Relaxed structures: YTe2

One point defect at a time was put into YTe2: Te-on-Y antisite; Te vacancy (5-fold site); N interstitial. The perfect cell has 24 atoms. Its lattice was held, and the atoms relaxed.

YTe2 (P4/nmm), relaxed in r2SCAN:
{"group": "P4/nmm", "origin": 2, "cell": {"a": 4.45, "c": 8.889}, "sites": [["Te", "2a", 0.25, 0.75, 0], ["Te", "2c", 0.25, 0.25, 0.6284], ["Y", "2c", 0.25, 0.25, 0.2712]]}

YTe2 (P4/nmm), relaxed in PBEsol:
{"group": "P4/nmm", "origin": 2, "cell": {"a": 4.382, "c": 8.753}, "sites": [["Te", "2a", 0.25, 0.75, 0], ["Te", "2c", 0.25, 0.25, 0.6287], ["Y", "2c", 0.25, 0.25, 0.2702]]}

YTe2 (P4/nmm), relaxed in r2SCAN+rVV10:
{"group": "P4/nmm", "origin": 2, "cell": {"a": 4.429, "c": 8.843}, "sites": [["Te", "2a", 0.25, 0.75, 0], ["Te", "2c", 0.25, 0.25, 0.6287], ["Y", "2c", 0.25, 0.25, 0.2711]]}

A neutral Te-on-Y antisite in YTe2 (P4/nmm), 24-atom cell, relaxed in r2SCAN (doubtful: the cell's symmetry or starting geometry may have kept it from a lower structure):
{"group": "I4mm", "cell": {"a": 8.901, "c": 17.777}, "sites": [["Te", "2a", 0, 0, 0.1611], ["Te", "2a", 0, 0, 0.3176], ["Te", "2a", 0, 0, 0.8113], ["Te", "4b", 0, 0.5, 0.3126], ["Te", "8c", 0.2418, 0.2418, 0.6859], ["Te", "8d", 0, 0.2459, 0.0013], ["Te", "8d", 0, 0.2535, 0.4951], ["Y", "2a", 0, 0, 0.6296], ["Y", "4b", 0, 0.5, 0.1351], ["Y", "8c", 0.2436, 0.2436, 0.864]]}

A neutral Te-on-Y antisite in YTe2 (P4/nmm), 24-atom cell, relaxed in PBEsol (doubtful: the cell's symmetry or starting geometry may have kept it from a lower structure):
{"group": "I4mm", "cell": {"a": 8.764, "c": 17.507}, "sites": [["Te", "2a", 0, 0, 0.1547], ["Te", "2a", 0, 0, 0.3171], ["Te", "2a", 0, 0, 0.8106], ["Te", "4b", 0, 0.5, 0.3132], ["Te", "8c", 0.2433, 0.2433, 0.6857], ["Te", "8d", 0, 0.2469, 0.0025], ["Te", "8d", 0, 0.2528, 0.4955], ["Y", "2a", 0, 0, 0.6291], ["Y", "4b", 0, 0.5, 0.1345], ["Y", "8c", 0.2447, 0.2447, 0.8646]]}

A neutral Te-on-Y antisite in YTe2 (P4/nmm), 24-atom cell, relaxed in r2SCAN+rVV10 (doubtful: the cell's symmetry or starting geometry may have kept it from a lower structure):
{"group": "I4mm", "cell": {"a": 8.858, "c": 17.687}, "sites": [["Te", "2a", 0, 0, 0.1596], ["Te", "2a", 0, 0, 0.3176], ["Te", "2a", 0, 0, 0.811], ["Te", "4b", 0, 0.5, 0.3128], ["Te", "8c", 0.2425, 0.2425, 0.6857], ["Te", "8d", 0, 0.2459, 0.0017], ["Te", "8d", 0, 0.2534, 0.4952], ["Y", "2a", 0, 0, 0.6294], ["Y", "4b", 0, 0.5, 0.1349], ["Y", "8c", 0.2439, 0.2439, 0.8642]]}

A neutral Te vacancy (5-fold site) in YTe2 (P4/nmm), 24-atom cell, relaxed in r2SCAN:
{"group": "I4mm", "cell": {"a": 8.901, "c": 17.777}, "sites": [["Te", "2a", 0, 0, 0.8113], ["Te", "4b", 0, 0.5, 0.3148], ["Te", "8c", 0.2436, 0.2436, 0.1888], ["Te", "8d", 0, 0.2456, 0.4941], ["Te", "8d", 0, 0.2531, 0.0024], ["Y", "2a", 0, 0, 0.1272], ["Y", "2a", 0, 0, 0.6295], ["Y", "4b", 0, 0.5, 0.135], ["Y", "8c", 0.236, 0.236, 0.8692]]}

A neutral Te vacancy (5-fold site) in YTe2 (P4/nmm), 24-atom cell, relaxed in PBEsol:
{"group": "I4mm", "cell": {"a": 8.764, "c": 17.507}, "sites": [["Te", "2a", 0, 0, 0.8116], ["Te", "4b", 0, 0.5, 0.3145], ["Te", "8c", 0.2454, 0.2454, 0.188], ["Te", "8d", 0, 0.2478, 0.4953], ["Te", "8d", 0, 0.251, 0.0022], ["Y", "2a", 0, 0, 0.1323], ["Y", "2a", 0, 0, 0.6311], ["Y", "4b", 0, 0.5, 0.1346], ["Y", "8c", 0.2393, 0.2393, 0.8676]]}

A neutral Te vacancy (5-fold site) in YTe2 (P4/nmm), 24-atom cell, relaxed in r2SCAN+rVV10:
{"group": "I4mm", "cell": {"a": 8.858, "c": 17.687}, "sites": [["Te", "2a", 0, 0, 0.8116], ["Te", "4b", 0, 0.5, 0.3147], ["Te", "8c", 0.244, 0.244, 0.1885], ["Te", "8d", 0, 0.2463, 0.4948], ["Te", "8d", 0, 0.2526, 0.0021], ["Y", "2a", 0, 0, 0.1291], ["Y", "2a", 0, 0, 0.6305], ["Y", "4b", 0, 0.5, 0.1349], ["Y", "8c", 0.2381, 0.2381, 0.8685]]}

A neutral N interstitial in YTe2 (P4/nmm), 24-atom cell, relaxed in r2SCAN:
{"group": "I-4m2", "cell": {"a": 8.901, "c": 17.777}, "sites": [["N", "2c", 0, 0.5, 0.25], ["Te", "2a", 0, 0, 0], ["Te", "2b", 0, 0, 0.5], ["Te", "4f", 0, 0.5, 0.0077], ["Te", "8g", 0.2412, 0.2412, 0], ["Te", "8i", 0, 0.2088, 0.3304], ["Te", "8i", 0, 0.2476, 0.8134], ["Y", "8i", 0, 0.27, 0.6352], ["Y", "8i", 0, 0.301, 0.1696]]}

A neutral N interstitial in YTe2 (P4/nmm), 24-atom cell, relaxed in PBEsol:
{"group": "I-4m2", "cell": {"a": 8.764, "c": 17.507}, "sites": [["N", "2c", 0, 0.5, 0.25], ["Te", "2a", 0, 0, 0], ["Te", "2b", 0, 0, 0.5], ["Te", "4f", 0, 0.5, 0.0091], ["Te", "8g", 0.2412, 0.2412, 0], ["Te", "8i", 0, 0.2085, 0.3318], ["Te", "8i", 0, 0.2452, 0.8128], ["Y", "8i", 0, 0.2713, 0.6327], ["Y", "8i", 0, 0.2982, 0.1673]]}

A neutral N interstitial in YTe2 (P4/nmm), 24-atom cell, relaxed in r2SCAN+rVV10:
{"group": "I-4m2", "cell": {"a": 8.858, "c": 17.687}, "sites": [["N", "2c", 0, 0.5, 0.25], ["Te", "2a", 0, 0, 0], ["Te", "2b", 0, 0, 0.5], ["Te", "4f", 0, 0.5, 0.008], ["Te", "8g", 0.2411, 0.2411, 0], ["Te", "8i", 0, 0.209, 0.3309], ["Te", "8i", 0, 0.2464, 0.8134], ["Y", "8i", 0, 0.2701, 0.6348], ["Y", "8i", 0, 0.2995, 0.1688]]}
